Relaxed structures: InCu3O2

In InCu3O2, every Cu atom was replaced by Li, Na or Ag. Each began in the structure of InCu3O2, and the atoms and the lattice relaxed within its symmetry.

InLi3O2 (Cmme), unstable to distortion according to a learned potential, relaxed in PBE (SIESTA):
{"group": "Cmme", "cell": {"a": 6.021, "b": 7.516, "c": 7.878}, "sites": [["In", "4c", 0, 0, 0], ["Li", "4d", 0, 0, 0.5], ["Li", "8n", 0.2244, 0.25, 0.6665], ["O", "4g", 0, 0.25, 0.4581], ["O", "4g", 0, 0.25, 0.8299]]}

InNa3O2 (Pmmm), unstable to distortion according to a learned potential, relaxed in PBEsol (VASP):
{"group": "Pmmm", "cell": {"a": 3.383, "b": 4.412, "c": 6.912}, "sites": [["In", "1f", 0.5, 0.5, 0], ["Na", "1h", 0.5, 0.5, 0.5], ["Na", "2q", 0, 0, 0.2625], ["O", "1b", 0.5, 0, 0], ["O", "1d", 0.5, 0, 0.5]]}

InNa3O2 (Pmmm), unstable to distortion according to a learned potential, relaxed in PBE (SIESTA):
{"group": "Pmmm", "cell": {"a": 3.45, "b": 4.51, "c": 6.997}, "sites": [["In", "1f", 0.5, 0.5, 0], ["Na", "1h", 0.5, 0.5, 0.5], ["Na", "2q", 0, 0, 0.2614], ["O", "1b", 0.5, 0, 0], ["O", "1d", 0.5, 0, 0.5]]}

InAg3O2 (Cmme), unstable to distortion according to a learned potential, relaxed in PBE (SIESTA):
{"group": "Cmme", "cell": {"a": 6.431, "b": 8.311, "c": 8.685}, "sites": [["Ag", "4d", 0, 0, 0.5], ["Ag", "8n", 0.249, 0.25, 0.7223], ["In", "4c", 0, 0, 0], ["O", "4g", 0, 0.25, 0.4347], ["O", "4g", 0, 0.25, 0.88]]}
